Trigonal HfTiN2 from first principles

HfTiN2 was modelled from HfMoN2 (P-3m1; itself made from MoN by substitution) by replacing Mo by Ti.

Structure relaxed by PBE in the program GPAW. Relaxed separately: the machine-learned potential PET-OMat-S.

Computing times, on virtual CPUs of a shared server
Method | k-points | One run
PBE (GPAW) | 15×15×7 | 3 min on 2 CPUs
r2SCAN (VASP) | 15×15×7 | not given
PET-OMat-S | n/a | under 1 s on 1 CPU
One run is the wall time to compute the 4-atom cell from scratch, at fixed geometry with those k-points, plus any analysis of its bands, orbitals and charges, which differs between methods.

The Fermi velocity is from interpolated bands, which at times puts it 10 to 20% too low. The density of states is a broadened average over interpolated bands, and can be 20% or more from the value at the Fermi level itself.

Property | PBE | PET-OMat-S
Formation energy (eV/atom) | −1.367 | −1.484
Volume per atom (Å³) | 11.15 | 11.15
Bulk modulus (GPa) | n/a | 232
Density of states at E_F (states/eV per atom) | 0.42 | n/a
Mean Fermi velocity (10⁵ m/s) | 4.1 | n/a

It has no band gap in PBE, and the states at the Fermi level are mainly Ti d and Hf d.

At 0 K, PET-OMat-S finds no imaginary vibration in a supercell of 32 atoms.

The crystal is trigonal (P-3m1). Its primitive cell in POSCAR format:
HfTiN2
1.0
3.0784 0 0
-1.5392 2.666 0
0 0 5.4324
N Ti Hf
2 1 1
Direct
0.6667 0.3333 0.2623
0.3333 0.6667 0.7377
0 0 0.5
0 0 0